Ti4VAl (Amm2)

This crystal was derived from V5Al (Cmmm) by replacing 80% of the V by Ti in an ordered pattern.

The geometry is from r2SCAN (500 eV cutoff) under symmetry constraints. Values from PBEsol and the machine-learned potential PET-MAD-S 1.6 follow a separate relaxation.

Computing times, on virtual CPUs of a shared AMD EPYC server
Method | k-points | One run
r2SCAN | 10×10×13 | 1.8 min on 1 CPU
PBEsol | 10×10×13 | 58 s on 1 CPU
PET-MAD-S 1.6 | n/a | under 1 s on 1 CPU
One run is the wall time to compute the 6-atom cell from scratch, at fixed geometry with those k-points, plus any analysis of its bands, orbitals and charges, which differs between methods.

The cell's proportions changed by 40% as it relaxed. A machine-learned potential finds that this structure, once disturbed, distorts and gains at least 5 meV per atom. The density of states is a broadened average over interpolated bands, and can be 20% or more from the value at the Fermi level itself.

Orthorhombic, Amm2 (No. 38), with a = 3.884 Å, b = 3.962 Å, c = 12.609 Å
Al 2b (1/2, 0, 0.4975)
Ti 2a (0, 0, 0.9953), 2a (0, 0, 0.3362), 2a (0, 0, 0.6661), 2b (1/2, 0, 0.1719)
V 2b (1/2, 0, 0.8330)

Property | Method and value
Formation energy (eV/atom) | r2SCAN gives −0.119, PBEsol gives −0.107, PET-MAD-S 1.6 gives −0.108
Volume per atom (Å³) | r2SCAN gives 16.17, PBEsol gives 15.72, PET-MAD-S 1.6 gives 16.25
Bulk modulus (GPa) | r2SCAN gives 126, PBEsol gives 127, PET-MAD-S 1.6 gives 112
Density of states within 0.4 eV of E_F (states/eV per atom) | r2SCAN gives 1.18, PBEsol gives 1.28
Shear modulus (GPa) | r2SCAN gives 43, PBEsol gives 34, PET-MAD-S 1.6 gives 34
Debye temperature from elasticity (K) | r2SCAN gives 403, PBEsol gives 358, PET-MAD-S 1.6 gives 362

It has no band gap in r2SCAN, and the states at the Fermi level are mainly Ti d and V d.

At 0 K, PBEsol finds no imaginary vibration at the zone centre.